Relaxed structures from a DFT study of Cd on Si's site in SiO2 (P3221)

They can include metastable forms and reference structures, such as a clean host or a free molecule. Learned potentials proposed many of the starting structures, and made any amorphous part.

A periodic cell (CdO48Si23, charge +2), relaxed in r2SCAN:
72
Lattice="-4.9196 -8.521 0 -9.8392 0 0 0 0 -10.8317" pbc="T T T"
Si -1.175 -2.014 -10.751
O -11.963 -5.977 -10.278
O -7.038 -6.059 -10.196
O -9.505 -1.75 -10.238
O -4.576 -1.711 -10.216
O -7.023 -2.645 -9.926
O -9.477 -6.861 -9.709
O -4.571 -6.544 -9.634
O -2.126 -2.388 -9.493
Si -10.953 -6.534 -9.186
Si -8.423 -2.33 -9.208
Si -6.031 -6.413 -8.991
Si -3.636 -2.155 -8.981
O -11.397 -8.088 -8.678
O -12.943 -8.37 -8.523
O -8.993 -3.605 -8.412
O -6.474 -7.82 -8.316
O -4.194 -3.481 -8.269
O -8.158 -1.125 -8.028
O -10.801 -5.537 -7.902
O -3.625 -0.936 -7.871
O -6.03 -5.304 -7.814
Si -9.96 -4.26 -7.295
Si -7.432 -8.461 -7.216
Si -5.184 -4.099 -7.154
Cd -10.485 -8.181 -6.655
O -10.953 -3.145 -6.694
O -6.191 -2.988 -6.575
O -8.428 -7.324 -6.529
O -9.034 -4.808 -6.085
O -1.688 -0.655 -6.05
O -4.25 -4.627 -5.924
O -6.969 -0.625 -5.561
Si -11.018 -2.08 -5.475
Si -8.573 -6.151 -5.362
Si -6.345 -2.042 -5.252
O -9.617 -1.887 -4.741
O -4.8 -1.838 -4.69
O -7.177 -5.996 -4.627
O -12.107 -5.665 -4.512
Si -3.803 -5.258 -4.549
O -9.748 -6.732 -4.404
O -2.28 -2.63 -4.41
O -4.692 -6.496 -4.058
O -7.2 -2.814 -4.119
Si -3.671 -2.33 -3.69
Si -11.095 -6.481 -3.519
Si -6.204 -6.543 -3.468
Si -8.646 -2.373 -3.545
O -4.16 -3.982 -3.289
O -6.633 -8.01 -2.987
O -11.672 -7.883 -3.024
O -9.25 -3.712 -2.892
O -3.511 -1.35 -2.428
O -8.526 -1.214 -2.424
O -6.189 -5.437 -2.275
O -10.919 -5.557 -2.221
Si -5.108 -4.332 -1.849
Si -2.636 -0.116 -1.801
Si -7.612 -0.029 -1.83
Si -10.057 -4.322 -1.651
O -5.761 -2.958 -1.399
O -8.458 -7.423 -1.226
O -13.464 -7.431 -1.122
O -11.033 -3.227 -0.985
O -4.055 -4.866 -0.78
O -6.578 -0.586 -0.712
O -9.022 -4.893 -0.551
O -1.71 -0.666 -0.615
Si -5.981 -1.957 -0.132
Si -8.474 -6.317 -0.035
Si -3.605 -6.237 -0.043

A periodic cell (CdO108Si53, charge -2), relaxed in r2SCAN:
162
Lattice="7.3794 -4.2605 -10.8317 0 8.521 -10.8317 7.3794 4.2605 10.8317" pbc="T T T"
O 8.236 5.874 -17.501
O 5.769 3.55 -16.926
Si 6.323 2.159 -16.333
O 7.778 2.37 -15.681
O 7.71 6.21 -14.902
Si 8.767 1.952 -14.473
Si 11.069 6.309 -14.524
Si 6.218 6.345 -14.347
O 8.171 0.616 -13.78
O 10.606 4.967 -13.769
O 5.699 4.95 -13.731
O 8.759 3.13 -13.352
O 11.158 7.454 -13.361
O 6.198 7.471 -13.183
Si 9.665 4.277 -12.672
Si 7.22 -0.007 -12.642
Si 4.775 4.261 -12.603
O 6.261 1.114 -11.977
O 8.708 5.385 -11.987
O 3.777 5.313 -11.916
O 8.162 -0.63 -11.495
O 5.744 3.637 -11.468
O 10.586 3.632 -11.5
O 3.222 7.799 -11.508
O 13.082 7.826 -11.547
O 8.152 7.912 -11.458
Si 6.227 2.246 -10.823
Si 3.686 6.457 -10.753
Si 8.658 6.512 -10.833
O 7.702 2.433 -10.207
O 5.171 6.677 -10.154
O 10.12 6.751 -10.195
O 10.161 1.731 -9.705
O 7.658 6.003 -9.676
O 12.595 5.98 -9.742
O 7.783 -2.381 -9.593
O 5.215 1.816 -9.643
O 2.688 5.932 -9.605
Si 11.171 6.277 -9.062
Si 8.715 1.975 -9.036
Si 3.769 2.057 -8.972
Si 1.157 6.038 -9.04
Si 6.207 6.243 -9.004
Si 6.327 -2.172 -8.943
O 3.358 8.957 -8.857
O 10.667 4.907 -8.382
O 8.217 9.153 -8.38
O 8.215 0.634 -8.306
O 5.733 4.873 -8.301
O 13.157 9.218 -8.346
O 8.778 3.151 -7.931
O 6.342 7.388 -7.881
O 11.29 7.426 -7.937
O 6.263 -0.999 -7.828
O 3.818 3.181 -7.814
O 0.878 6.873 -7.752
Si 9.729 4.254 -7.25
Cd 2.08 8.517 -7.224
Si 7.273 8.512 -7.223
Si 12.246 8.518 -7.221
Si 7.204 0.122 -7.14
Si 4.719 4.355 -7.147
O 6.241 1.346 -6.673
O 11.19 1.055 -6.625
O 13.637 5.249 -6.619
O 8.804 5.382 -6.571
O 3.801 5.541 -6.584
O 6.343 9.637 -6.564
O 11.294 9.617 -6.51
O 3.284 -0.65 -6.053
O 0.829 3.617 -6.135
O 10.657 3.578 -6.119
O 8.22 7.874 -6.067
O 5.602 3.742 -5.929
O 8.009 -0.278 -5.793
O 3.374 8.074 -5.604
Si 11.146 2.184 -5.472
Si 3.795 -2.021 -5.38
Si 8.534 -1.795 -5.396
Si 1.336 2.273 -5.415
Si 6.183 2.336 -5.396
Si 8.769 6.507 -5.413
Si 3.818 6.608 -5.326
O 10.07 -1.692 -4.842
O 12.596 2.428 -4.812
O 5.371 6.595 -4.816
O 10.248 6.744 -4.811
O 5.22 -1.722 -4.703
O 2.781 2.516 -4.744
O 7.646 2.556 -4.741
O 10.119 1.737 -4.307
O 12.7 5.975 -4.286
O 5.175 10.352 -4.289
O 5.219 1.72 -4.247
O 2.878 5.9 -4.16
O 7.83 5.981 -4.208
O 10.126 10.281 -4.245
Si 3.774 1.986 -3.579
Si 8.682 2.003 -3.627
Si 13.608 1.998 -3.631
Si 6.329 6.153 -3.629
Si 11.25 6.234 -3.642
Si 8.661 10.519 -3.611
O 13.122 0.609 -2.982
O 5.811 4.773 -2.981
O 10.697 4.868 -2.977
O 8.157 9.119 -2.983
O 3.209 0.618 -2.944
O 8.165 0.636 -2.948
O 8.83 3.114 -2.456
O 13.646 3.134 -2.482
O 6.343 7.269 -2.459
O 11.294 7.351 -2.474
O 8.706 11.649 -2.461
O 3.894 3.089 -2.405
Si 2.286 -0.027 -1.773
Si 12.155 -0.012 -1.844
Si 7.221 0.052 -1.774
Si 4.834 4.255 -1.806
Si 9.765 4.254 -1.804
Si 7.223 8.46 -1.836
O 6.208 9.567 -1.255
O 6.347 1.249 -1.154
O 3.896 5.425 -1.214
O 8.831 5.393 -1.15
O 1.382 1.122 -1.095
O 11.294 1.158 -1.141
O 8.163 7.87 -0.661
O 10.697 3.639 -0.632
O 5.803 3.737 -0.624
Si 6.22 10.694 -0.092
Si 1.387 2.298 0.027
Si 11.25 2.272 0.03
Si 6.328 2.358 0.021
Si 3.774 6.524 -0.036
Si 8.678 6.504 0.02
O 2.879 2.618 0.542
O 7.706 10.836 0.478
O 7.828 2.534 0.601
O 5.217 6.792 0.636
O 12.702 2.527 0.673
O 10.113 6.769 0.705
O 7.64 5.949 1.131
O 10.247 1.762 1.199
O 5.369 1.908 1.205
Si 3.814 1.899 1.707
Si 8.769 2 1.802
Si 6.178 6.172 1.786
O 8 8.782 2.176
O 5.593 4.767 2.315
O 10.666 4.918 2.501
O 3.798 2.961 2.971
O 8.808 3.122 2.963
O 6.237 7.159 3.066
Si 4.715 4.148 3.534
Si 7.199 8.387 3.528
Si 9.733 4.254 3.635
O 8.784 5.367 4.301
O 5.734 3.63 4.684
Si 6.21 2.261 5.39
O 7.662 2.501 6.059
O 7.703 6.062 6.584

A periodic cell (CdO108Si53, atomic moments summing to 1.7 μB), relaxed in r2SCAN:
162
Lattice="7.3794 -4.2605 -10.8317 0 8.521 -10.8317 7.3794 4.2605 10.8317" pbc="T T T"
O 5.773 3.564 -16.957
Si 6.262 2.159 -16.33
O 7.715 2.421 -15.677
O 7.718 6.169 -15.049
Si 8.693 1.972 -14.468
Si 11.115 6.339 -14.456
Si 6.241 6.311 -14.416
O 10.563 4.941 -13.866
O 8.141 0.615 -13.798
O 5.769 4.892 -13.815
O 8.737 3.137 -13.346
O 6.256 7.41 -13.23
O 11.222 7.388 -13.228
Si 4.811 4.263 -12.675
Si 9.661 4.288 -12.693
Si 7.195 0.002 -12.641
O 3.849 5.399 -12.057
O 6.255 1.144 -11.997
O 8.728 5.422 -12.025
O 8.138 -0.614 -11.482
O 5.718 3.662 -11.482
O 10.606 3.658 -11.537
O 8.161 7.932 -11.473
O 13.143 7.89 -11.466
O 3.182 7.843 -11.413
Si 11.133 2.284 -10.874
Si 8.674 6.534 -10.853
Si 8.692 -1.968 -10.812
Si 6.207 2.269 -10.836
Si 3.736 6.444 -10.827
O 7.674 2.478 -10.209
O 5.179 6.706 -10.162
O 10.137 6.761 -10.217
O 5.199 1.807 -9.663
O 10.132 1.771 -9.71
O 2.745 5.813 -9.709
O 7.671 6.025 -9.694
O 12.601 5.997 -9.703
O 7.717 -2.417 -9.601
Si 1.255 5.903 -9.092
Si 11.153 6.275 -9.06
Si 3.75 2.031 -8.993
Si 8.686 2.01 -9.042
Si 6.224 6.249 -9.019
Si 6.263 -2.158 -8.947
O 3.296 9.006 -8.635
O 10.633 4.909 -8.391
O 8.18 9.142 -8.388
O 8.178 0.651 -8.337
O 5.74 4.865 -8.346
O 13.156 9.217 -8.321
O 8.751 3.154 -7.906
O 6.311 7.382 -7.873
O 11.252 7.425 -7.931
O 6.291 -1.037 -7.778
O 3.816 3.168 -7.841
O 1.212 6.656 -7.678
Si 7.178 0.165 -7.159
Si 4.741 4.323 -7.198
Si 9.698 4.272 -7.243
Cd 1.731 8.52 -7.222
Si 7.242 8.522 -7.223
Si 12.193 8.523 -7.224
O 8.576 -2.402 -6.765
O 6.205 1.368 -6.685
O 13.672 5.301 -6.669
O 11.193 1.094 -6.605
O 8.761 5.403 -6.582
O 3.818 5.527 -6.637
O 6.311 9.663 -6.575
O 11.256 9.623 -6.517
O 3.254 -0.645 -6.053
O 0.798 3.611 -6.113
O 10.638 3.621 -6.105
O 8.178 7.901 -6.057
O 5.593 3.763 -5.939
O 8.001 -0.209 -5.8
O 3.302 8.042 -5.816
Si 11.127 2.231 -5.452
Si 3.775 -2.011 -5.384
Si 8.633 -1.641 -5.355
Si 1.306 2.253 -5.405
Si 6.161 2.353 -5.397
Si 3.786 6.54 -5.383
Si 8.712 6.521 -5.419
O 12.576 2.456 -4.784
O 7.624 2.569 -4.752
O 5.268 6.716 -4.773
O 10.185 6.749 -4.804
O 5.223 -1.733 -4.741
O 10.127 -1.556 -4.748
O 2.751 2.493 -4.735
O 10.095 1.763 -4.303
O 12.632 5.946 -4.324
O 5.181 10.338 -4.284
O 5.199 1.736 -4.25
O 2.795 5.97 -4.23
O 7.733 6.008 -4.238
O 10.138 10.281 -4.229
Si 11.192 6.228 -3.651
Si 3.753 1.978 -3.574
Si 8.654 2.02 -3.631
Si 13.584 1.995 -3.612
Si 6.264 6.213 -3.608
Si 8.675 10.51 -3.595
O 8.146 0.633 -2.979
O 13.096 0.602 -2.965
O 5.732 4.827 -2.986
O 10.646 4.868 -2.979
O 8.162 9.113 -2.971
O 3.227 0.603 -2.911
O 13.632 3.122 -2.453
O 11.293 7.361 -2.503
O 3.847 3.096 -2.41
O 8.776 3.114 -2.444
O 6.302 7.326 -2.44
O 8.727 11.624 -2.423
Si 2.281 -0.025 -1.755
Si 7.22 0.034 -1.799
Si 12.185 0.001 -1.774
Si 4.782 4.261 -1.807
Si 9.712 4.261 -1.806
Si 7.221 8.489 -1.814
O 6.303 1.2 -1.173
O 3.845 5.425 -1.204
O 8.775 5.406 -1.166
O 6.261 9.634 -1.21
O 1.358 1.127 -1.102
O 11.29 1.163 -1.113
O 5.733 3.698 -0.627
O 10.647 3.655 -0.633
O 8.147 7.887 -0.635
Si 6.266 2.312 -0.004
Si 11.192 2.294 0.037
Si 8.654 6.501 0.019
Si 6.24 10.736 -0.028
O 7.735 2.515 0.625
O 2.796 2.556 0.611
O 5.2 6.785 0.632
O 7.714 10.885 0.611
O 12.634 2.573 0.709
O 10.096 6.758 0.69
O 7.625 5.954 1.142
O 5.269 1.81 1.159
O 10.187 1.773 1.193
Si 3.785 1.987 1.765
Si 8.714 2.002 1.806
Si 6.16 6.17 1.782
O 7.998 8.733 2.181
O 5.59 4.76 2.324
O 10.643 4.902 2.492
O 3.814 2.997 3.022
O 8.763 3.121 2.968
O 6.201 7.158 3.069
Si 7.177 8.358 3.542
Si 4.739 4.201 3.583
Si 9.7 4.251 3.629
O 8.753 5.369 4.291
O 5.738 3.658 4.73
Si 6.224 2.274 5.403
O 7.672 2.497 6.077
O 7.673 6.046 6.593

A periodic cell (CdO108Si53, charge +2), relaxed in r2SCAN:
162
Lattice="7.3794 -4.2605 -10.8317 0 8.521 -10.8317 7.3794 4.2605 10.8317" pbc="T T T"
O 5.651 3.641 -16.859
Si 6.204 2.243 -16.266
O 7.681 2.454 -15.666
O 7.637 6.339 -14.915
Si 8.61 1.918 -14.455
Si 6.103 6.274 -14.374
Si 11.103 6.325 -14.331
O 7.917 0.604 -13.849
O 5.75 4.82 -13.811
O 10.494 4.957 -13.789
O 8.72 3.068 -13.318
O 6.103 7.402 -13.186
O 11.349 7.286 -13.068
Si 7.032 -0.026 -12.674
Si 4.783 4.195 -12.658
Si 9.614 4.223 -12.649
O 3.874 5.402 -12.096
O 6.104 1.091 -11.976
O 8.654 5.316 -11.929
O 8.046 -0.63 -11.572
O 8.228 7.865 -11.61
O 10.603 3.632 -11.519
O 3.231 7.879 -11.508
O 5.689 3.629 -11.45
O 13.26 7.955 -11.431
Si 8.611 -1.962 -10.894
Si 3.806 6.5 -10.917
Si 6.189 2.225 -10.826
Si 8.705 6.501 -10.839
O 7.701 2.399 -10.291
O 10.172 6.748 -10.239
O 5.252 6.785 -10.248
O 10.175 1.75 -9.689
O 2.852 5.913 -9.747
O 12.649 6.052 -9.682
O 7.692 -2.362 -9.636
O 5.245 1.802 -9.587
O 7.702 6.173 -9.61
Si 8.698 1.994 -9.089
Si 1.428 6.221 -9.091
Si 11.182 6.283 -9.056
Si 3.757 2.042 -9.018
Si 6.21 6.324 -9.034
Si 6.254 -2.189 -8.942
O 3.36 8.962 -8.812
O 1.809 8.723 -8.519
O 8.192 0.638 -8.366
O 10.655 4.907 -8.406
O 8.22 9.183 -8.381
O 0.882 4.982 -8.256
O 5.685 4.996 -8.315
O 13.137 9.182 -8.338
O 8.717 3.175 -7.984
O 3.77 3.233 -7.921
O 11.221 7.43 -7.919
O 1.672 7.476 -7.95
O 6.218 7.533 -7.899
O 6.365 -1.131 -7.716
Si 9.682 4.265 -7.293
Si 7.22 0.122 -7.191
Si 4.674 4.363 -7.209
Si 7.323 8.544 -7.233
Si 12.151 8.545 -7.219
Cd 4.3 8.687 -6.851
O 11.128 1.028 -6.699
O 6.238 1.277 -6.65
O 8.756 5.389 -6.597
O 13.605 5.419 -6.64
O 3.727 5.514 -6.59
O 6.31 9.663 -6.557
O 11.199 9.699 -6.607
O 10.59 3.563 -6.15
O 8.18 7.878 -6.07
O 3.195 -0.59 -6.026
O 0.713 3.675 -6.009
O 5.572 3.721 -6.017
O 8.16 -0.299 -5.919
Si 11.108 2.17 -5.549
O 3.018 7.881 -5.515
Si 3.704 -1.992 -5.426
Si 1.253 2.296 -5.384
Si 6.106 2.327 -5.431
Si 8.705 6.487 -5.416
Si 3.622 6.437 -5.236
O 12.544 2.366 -4.861
O 2.715 2.532 -4.752
O 5.179 6.613 -4.756
O 10.163 6.737 -4.792
O 5.14 -1.764 -4.724
O 7.561 2.53 -4.724
O 10.077 -1.37 -4.47
Si 8.548 -0.95 -4.532
O 10.056 1.656 -4.411
O 5.051 10.304 -4.39
O 5.15 1.716 -4.287
O 7.696 6.015 -4.254
O 12.606 5.95 -4.266
O 10.071 10.25 -4.289
O 2.7 5.71 -4.124
Si 8.662 1.984 -3.714
Si 3.708 1.988 -3.606
Si 13.53 1.96 -3.641
Si 6.228 6.201 -3.61
Si 11.149 6.192 -3.63
Si 8.646 10.488 -3.594
O 8.166 0.329 -3.291
O 3.161 0.609 -2.979
O 13.058 0.551 -3.01
O 5.763 4.796 -2.973
O 10.56 4.799 -3.044
O 8.115 9.086 -3.015
O 13.473 3.074 -2.469
O 6.254 7.34 -2.456
O 11.237 7.297 -2.451
O 8.827 2.899 -2.413
O 3.854 3.067 -2.412
O 8.71 11.585 -2.415
Si 7.205 -0.073 -1.856
Si 2.251 -0.024 -1.805
Si 4.776 4.249 -1.822
Si 9.699 4.171 -1.832
Si 7.215 8.469 -1.819
Si 12.256 -0.006 -1.723
O 6.547 1.293 -1.379
O 8.725 5.292 -1.207
O 3.853 5.402 -1.193
O 6.341 9.654 -1.156
O 1.308 1.096 -1.132
O 11.322 1.142 -1.089
O 10.661 3.633 -0.661
O 8.182 7.827 -0.696
O 5.737 3.684 -0.641
Si 6.332 2.301 -0.113
Si 8.7 6.439 -0.057
Si 11.215 2.293 0.041
Si 3.779 6.529 -0.039
Si 6.3 10.78 0.002
O 2.732 2.597 0.505
O 7.732 2.507 0.632
O 10.163 6.685 0.578
O 5.242 6.8 0.588
O 7.769 10.993 0.64
O 12.628 2.607 0.742
O 5.245 1.668 0.921
O 7.693 5.964 1.114
O 10.193 1.801 1.193
Si 3.791 2.003 1.529
Si 6.242 6.272 1.74
Si 8.739 2.056 1.811
O 5.666 4.887 2.354
O 10.618 4.943 2.507
O 3.956 2.926 2.858
O 6.365 7.399 2.89
O 8.736 3.17 2.973
Si 4.76 4.211 3.49
Si 9.66 4.319 3.642
Si 7.223 8.554 3.617
O 8.695 5.438 4.28
O 5.703 3.652 4.681
Si 6.193 2.329 5.434
O 7.612 2.526 6.114
O 7.642 6.048 6.619

A periodic cell (CdO108Si53, charge +1, atomic moments summing to 0.8 μB), relaxed in r2SCAN:
162
Lattice="7.3794 -4.2605 -10.8317 0 8.521 -10.8317 7.3794 4.2605 10.8317" pbc="T T T"
O 8.323 4.066 -18.793
O 5.686 3.63 -16.89
Si 6.224 2.223 -16.301
O 7.675 2.418 -15.635
O 7.627 6.372 -14.856
Si 8.643 1.903 -14.442
Si 6.081 6.327 -14.344
Si 11.098 6.349 -14.295
O 7.962 0.588 -13.81
O 5.705 4.886 -13.772
O 10.49 4.984 -13.747
O 8.736 3.061 -13.309
O 6.061 7.481 -13.184
O 11.279 7.332 -13.032
Si 7.057 -0.025 -12.635
Si 4.761 4.198 -12.637
Si 9.622 4.216 -12.63
O 3.795 5.327 -12.018
O 6.132 1.103 -11.946
O 8.647 5.285 -11.903
O 8.205 7.838 -11.614
O 8.042 -0.635 -11.524
O 5.706 3.633 -11.462
O 10.626 3.621 -11.515
O 3.22 7.808 -11.54
O 13.267 7.938 -11.443
Si 3.764 6.465 -10.866
Si 8.705 -1.916 -10.819
Si 6.195 2.243 -10.805
Si 8.678 6.483 -10.829
O 7.697 2.426 -10.251
O 5.234 6.717 -10.255
O 10.144 6.762 -10.231
O 10.171 1.767 -9.679
O 2.822 5.919 -9.658
O 12.618 6.053 -9.691
O 5.236 1.846 -9.568
O 7.684 6.136 -9.611
O 7.796 -2.305 -9.534
Si 8.705 2.012 -9.061
Si 1.337 6.032 -9.081
Si 11.161 6.306 -9.055
Si 3.751 2.088 -8.985
Si 6.197 6.322 -9.019
O 3.34 9.131 -9.028
Si 6.31 -2.154 -8.928
O 10.647 4.929 -8.398
O 8.132 9.255 -8.377
O 8.198 0.662 -8.332
O 5.689 4.978 -8.295
O 13.119 9.244 -8.326
O 8.728 3.189 -7.951
O 3.759 3.264 -7.87
O 6.21 7.512 -7.922
O 11.227 7.459 -7.93
O 6.348 -1.08 -7.706
O 1.399 7.07 -7.733
Si 9.676 4.302 -7.277
Si 7.217 0.154 -7.165
Si 4.667 4.407 -7.175
Si 7.196 8.591 -7.237
Si 12.158 8.566 -7.216
Cd 3.314 8.818 -7.063
O 11.162 1.109 -6.717
O 13.675 5.432 -6.707
O 6.249 1.329 -6.639
O 8.747 5.44 -6.618
O 3.733 5.581 -6.573
O 6.202 9.676 -6.555
O 11.191 9.675 -6.548
O 10.584 3.623 -6.12
O 8.131 7.931 -6.097
O 3.209 -0.588 -6.035
O 0.699 3.676 -5.979
O 5.539 3.756 -5.966
O 8.135 -0.29 -5.884
Si 11.11 2.218 -5.545
Si 8.68 6.556 -5.45
Si 3.697 -1.981 -5.402
Si 6.087 2.357 -5.404
Si 1.249 2.31 -5.329
O 2.969 7.93 -5.345
Si 3.654 6.504 -5.212
O 12.526 2.425 -4.821
O 5.207 6.728 -4.789
O 10.14 6.773 -4.801
O 5.148 -1.741 -4.727
O 2.688 2.584 -4.664
O 7.531 2.56 -4.676
O 10.066 -1.375 -4.465
Si 8.543 -0.928 -4.495
O 10.035 1.685 -4.431
O 5.116 1.704 -4.295
O 12.574 5.922 -4.347
O 7.697 6.037 -4.28
O 5.068 10.345 -4.29
O 10.062 10.317 -4.245
O 2.746 5.719 -4.107
Si 8.659 2.014 -3.695
Si 6.229 6.242 -3.65
Si 11.139 6.195 -3.666
Si 3.704 1.996 -3.557
Si 13.504 1.986 -3.609
Si 8.604 10.53 -3.592
O 8.177 0.358 -3.267
O 5.677 4.839 -3.096
O 12.998 0.592 -2.975
O 10.565 4.811 -3.039
O 8.12 9.117 -2.988
O 3.131 0.624 -2.946
O 11.269 7.287 -2.479
O 8.848 2.927 -2.398
O 3.925 3.048 -2.354
O 13.476 3.101 -2.441
O 6.279 7.321 -2.443
O 8.639 11.643 -2.42
Si 2.227 -0.021 -1.768
Si 7.195 -0.038 -1.832
Si 9.727 4.189 -1.802
Si 4.829 4.281 -1.847
Si 7.212 8.474 -1.815
Si 12.223 0.009 -1.685
O 6.583 1.344 -1.353
O 8.77 5.321 -1.17
O 3.89 5.391 -1.166
O 6.287 9.629 -1.168
O 1.345 1.106 -1.032
O 11.303 1.131 -0.995
O 5.955 3.817 -0.778
O 8.172 7.847 -0.676
O 10.689 3.634 -0.637
Si 6.451 2.439 -0.137
Si 3.793 6.521 -0.02
Si 8.697 6.468 -0.021
Si 6.273 10.755 -0.01
Si 11.243 2.313 0.105
O 2.83 2.774 0.442
O 7.891 2.582 0.558
O 10.154 6.742 0.617
O 5.245 6.794 0.629
O 7.743 10.891 0.639
O 12.7 2.619 0.723
O 5.369 1.967 0.939
O 7.695 5.99 1.154
O 10.262 1.854 1.311
Si 3.851 2.078 1.494
Si 8.754 2.089 1.837
Si 6.229 6.23 1.779
O 5.683 4.823 2.351
O 8.204 8.928 2.411
O 10.618 4.981 2.528
O 3.885 2.992 2.871
O 8.715 3.22 2.985
O 6.275 7.288 3.005
Si 4.741 4.212 3.51
Si 7.201 8.462 3.608
Si 9.662 4.341 3.658
O 8.729 5.465 4.33
O 5.644 3.67 4.739
Si 6.138 2.302 5.425
O 7.584 2.51 6.088
O 7.612 6.048 6.643

A periodic cell (CdO108Si53, charge +3, atomic moments summing to 0.9 μB), relaxed in r2SCAN:
162
Lattice="7.3794 -4.2605 -10.8317 0 8.521 -10.8317 7.3794 4.2605 10.8317" pbc="T T T"
O 5.63 3.651 -16.828
Si 6.165 2.25 -16.23
O 7.638 2.455 -15.604
O 7.613 6.328 -14.909
Si 8.557 1.906 -14.396
Si 6.078 6.273 -14.36
Si 11.088 6.302 -14.361
O 10.468 4.903 -13.883
O 7.937 0.556 -13.806
O 5.712 4.819 -13.802
O 8.703 3.056 -13.268
O 6.096 7.391 -13.163
O 11.418 7.203 -13.082
Si 9.623 4.227 -12.658
Si 7.037 -0.055 -12.624
Si 4.755 4.2 -12.636
O 3.866 5.425 -12.062
O 6.122 1.101 -11.981
O 8.699 5.355 -11.953
O 8.235 7.882 -11.599
O 8.034 -0.625 -11.486
O 10.641 3.658 -11.545
O 3.234 7.919 -11.452
O 5.669 3.628 -11.438
O 13.28 7.959 -11.419
Si 8.609 -1.983 -10.857
Si 3.827 6.532 -10.895
Si 6.19 2.225 -10.823
Si 8.725 6.519 -10.834
O 7.688 2.431 -10.265
O 5.273 6.825 -10.235
O 10.191 6.757 -10.227
O 10.17 1.797 -9.685
O 2.888 5.957 -9.691
O 7.705 -2.452 -9.611
O 5.249 1.758 -9.597
O 12.666 6.079 -9.633
O 7.716 6.175 -9.609
Si 8.693 2.014 -9.073
Si 1.456 6.222 -9.057
Si 3.757 1.997 -9.043
Si 6.229 6.343 -9.028
Si 11.184 6.287 -9.029
Si 6.254 -2.227 -8.948
O 3.423 8.978 -8.69
O 8.223 9.181 -8.454
O 8.198 0.645 -8.362
O 10.657 4.901 -8.394
O 1.927 8.777 -8.358
O 5.674 5.016 -8.324
O 13.129 9.161 -8.314
O 0.917 5.032 -8.17
O 3.788 3.187 -7.943
O 8.716 3.178 -7.949
O 11.199 7.424 -7.882
O 1.759 7.536 -7.885
O 6.238 7.542 -7.871
O 6.366 -1.136 -7.752
Si 9.678 4.279 -7.273
Si 7.367 8.572 -7.267
Si 7.216 0.112 -7.203
Si 4.698 4.306 -7.243
Si 12.129 8.547 -7.195
O 11.148 1.078 -6.681
Cd 4.427 8.745 -6.68
O 6.228 1.256 -6.647
O 3.706 5.416 -6.59
O 8.747 5.421 -6.609
O 13.601 5.433 -6.609
O 6.377 9.725 -6.584
O 11.186 9.713 -6.6
O 10.573 3.597 -6.106
O 8.22 7.932 -6.093
O 3.178 -0.578 -6.023
O 0.699 3.675 -5.972
O 5.596 3.709 -6.037
O 8.144 -0.324 -5.925
O 2.846 7.752 -5.766
Si 11.107 2.205 -5.514
Si 3.687 -1.979 -5.418
Si 1.248 2.283 -5.375
Si 6.114 2.313 -5.434
Si 8.675 6.519 -5.431
Si 3.56 6.335 -5.28
O 12.538 2.407 -4.816
O 5.05 6.774 -4.772
O 5.121 -1.749 -4.709
O 2.711 2.528 -4.744
O 7.571 2.522 -4.736
O 10.105 6.742 -4.746
O 10.049 -1.366 -4.452
Si 8.515 -0.954 -4.524
O 4.983 10.254 -4.517
O 10.058 1.651 -4.393
O 5.153 1.732 -4.279
O 7.571 6.079 -4.341
O 10.045 10.26 -4.295
O 12.559 5.957 -4.242
O 2.656 5.745 -4.109
Si 8.655 1.973 -3.709
Si 13.533 1.948 -3.62
Si 3.707 1.984 -3.599
Si 11.104 6.197 -3.599
Si 6.139 6.285 -3.641
Si 8.644 10.492 -3.556
O 8.143 0.323 -3.289
O 5.636 4.875 -3.051
O 13.047 0.528 -3.019
O 3.172 0.597 -2.973
O 10.529 4.791 -3.037
O 8.107 9.083 -3.003
O 6.203 7.398 -2.471
O 8.806 2.879 -2.403
O 13.501 3.027 -2.413
O 3.837 3.069 -2.406
O 11.195 7.306 -2.421
O 8.744 11.563 -2.358
Si 7.193 -0.076 -1.838
Si 2.268 -0.014 -1.784
Si 9.691 4.142 -1.823
Si 4.747 4.272 -1.841
Si 7.212 8.474 -1.802
Si 12.266 -0.042 -1.726
O 6.521 1.286 -1.363
O 8.713 5.249 -1.184
O 3.825 5.405 -1.176
O 1.318 1.119 -1.14
O 11.296 1.078 -1.095
O 6.384 9.664 -1.093
O 10.691 3.597 -0.69
O 5.759 3.71 -0.702
O 8.176 7.792 -0.707
Si 6.34 2.338 -0.131
Si 8.698 6.413 -0.055
Si 11.226 2.255 0.018
Si 3.783 6.551 -0.035
Si 6.318 10.801 0.051
O 7.746 2.549 0.603
O 2.725 2.56 0.566
O 10.167 6.67 0.561
O 5.251 6.811 0.585
O 12.655 2.541 0.702
O 7.784 11.042 0.722
O 5.265 1.73 0.945
O 7.702 5.965 1.132
O 10.206 1.817 1.19
Si 3.826 2.044 1.577
Si 6.25 6.292 1.742
Si 8.744 2.076 1.782
O 5.665 4.908 2.36
O 10.601 4.907 2.481
O 3.968 2.947 2.917
O 6.382 7.433 2.88
O 8.717 3.153 2.981
Si 4.773 4.256 3.518
Si 9.646 4.313 3.634
Si 7.219 8.567 3.655
O 8.697 5.454 4.262
O 5.726 3.708 4.709
Si 6.207 2.371 5.432
O 7.572 2.559 6.201
O 7.636 6.02 6.619
